Relaxed structures: CaV2O6

A uniaxial stress strained CaV2O6 along [001]. Positive strain is tensile. Indices refer to the conventional cell of the ordered crystal (C2/m). The atoms and the rest of the lattice relaxed, so that the only stress is the imposed one.

CaV2O6 (C2/m), relaxed in PBEsol (GPAW):
{"group": "C2/m", "cell": {"a": 10.324, "b": 3.631, "c": 7.159, "beta": 102.57}, "sites": [["Ca", "2a", 0, 0, 0], ["O", "4i", 0.1028, 0, 0.7425], ["O", "4i", 0.1321, 0.5, 0.131], ["O", "4i", 0.2414, 0, 0.3959], ["V", "4i", 0.2427, 0, 0.6744]]}

CaV2O6 (C2/m), -1% uniaxial strain along [001], relaxed in PBEsol (GPAW):
{"group": "C2/m", "cell": {"a": 10.351, "b": 3.638, "c": 7.089, "beta": 102.89}, "sites": [["Ca", "2a", 0, 0, 0], ["O", "4i", 0.1013, 0, 0.7403], ["O", "4i", 0.1336, 0.5, 0.1274], ["O", "4i", 0.2417, 0, 0.3947], ["V", "4i", 0.2418, 0, 0.6748]]}

CaV2O6 (C2/m), -0.5% uniaxial strain along [001], relaxed in PBEsol (GPAW) (doubtful):
{"group": "C2/m", "cell": {"a": 10.344, "b": 3.634, "c": 7.124, "beta": 102.71}, "sites": [["Ca", "2a", 0, 0, 0], ["O", "4i", 0.1023, 0, 0.7418], ["O", "4i", 0.1327, 0.5, 0.1294], ["O", "4i", 0.2416, 0, 0.3953], ["V", "4i", 0.2424, 0, 0.6747]]}

CaV2O6 (C2/m), +0.5% uniaxial strain along [001], relaxed in PBEsol (GPAW):
{"group": "C2/m", "cell": {"a": 10.324, "b": 3.626, "c": 7.196, "beta": 102.34}, "sites": [["Ca", "2a", 0, 0, 0], ["O", "4i", 0.1043, 0, 0.7445], ["O", "4i", 0.1309, 0.5, 0.1332], ["O", "4i", 0.2409, 0, 0.3964], ["V", "4i", 0.2437, 0, 0.6744]]}

CaV2O6 (C2/m), +1% uniaxial strain along [001], relaxed in PBEsol (GPAW) (doubtful):
{"group": "C2/m", "cell": {"a": 10.316, "b": 3.622, "c": 7.232, "beta": 102.15}, "sites": [["Ca", "2a", 0, 0, 0], ["O", "4i", 0.1055, 0, 0.746], ["O", "4i", 0.1299, 0.5, 0.1351], ["O", "4i", 0.2404, 0, 0.3969], ["V", "4i", 0.2444, 0, 0.6743]]}

CaV2O6 (C2/m), +1% uniaxial strain along [001], other dimensions held, relaxed in PBEsol (GPAW):
{"group": "C2/m", "cell": {"a": 10.333, "b": 3.632, "c": 7.233, "beta": 102.7}, "sites": [["Ca", "2a", 0, 0, 0], ["O", "4i", 0.1053, 0, 0.7458], ["O", "4i", 0.1298, 0.5, 0.1354], ["O", "4i", 0.2425, 0, 0.3973], ["V", "4i", 0.2435, 0, 0.6737]]}
